Ru5Ni2Ge4 (P3m1)

Ru5Ni2Ge4 was built from Co5Ni2Ge4 (P3m1; itself made from Co7Ge4 by substitution) by replacing Co by Ru.

How was it computed?
The geometry is from r2SCAN (VASP, 500 eV cutoff) under symmetry constraints. Values from the machine-learned potential MACE-MPA-0 follow a separate relaxation.

Computing times, on virtual CPUs of a shared Intel Xeon server
Method | k-points | One run
r2SCAN (VASP) | 10×10×4 | not given
r2SCAN (GPAW) | 10×10×4 | 6.6 min on 8 CPUs
MACE-MPA-0 | n/a | under 1 s on 1 CPU
One run is the wall time to compute the 11-atom cell from scratch, at fixed geometry with those k-points, plus any analysis of its bands, orbitals and charges, which differs between methods.

The properties listed below are for a state with no moment on Ni. The density of states is a broadened average over interpolated bands, and can be 20% or more from the value at the Fermi level itself.

What does the calculation predict?
Method | Formation energy (eV/atom) | Volume per atom (Å³) | Bulk modulus (GPa) | Density of states within 0.4 eV of E_F (states/eV per atom)
r2SCAN | −0.070 | 13.89 | n/a | 0.72
MACE-MPA-0 | −0.081 | 14.13 | 216 | n/a

It has no band gap in r2SCAN, and the states at the Fermi level are mainly Ru d and Ni d.

What is known of its stability?
At 0 K, MACE-MPA-0 finds no imaginary vibration in a supercell of 44 atoms.

Where are the atoms?
{"space_group": "P3m1 (No. 156)", "abc_angstrom": [4.096, 4.096, 10.518], "angles": [90, 90, 120], "sites": [["Ru", "1a", 0, 0, 0.8878], ["Ru", "1a", 0, 0, 0.1287], ["Ru", "1a", 0, 0, 0.6184], ["Ru", "1c", 0.6667, 0.3333, 0.4559], ["Ru", "1b", 0.3333, 0.6667, 0.7816], ["Ni", "1a", 0, 0, 0.3664], ["Ni", "1b", 0.3333, 0.6667, 0.2789], ["Ge", "1c", 0.6667, 0.3333, 0.7256], ["Ge", "1c", 0.6667, 0.3333, 0.2215], ["Ge", "1b", 0.3333, 0.6667, 0.0162], ["Ge", "1b", 0.3333, 0.6667, 0.519]]}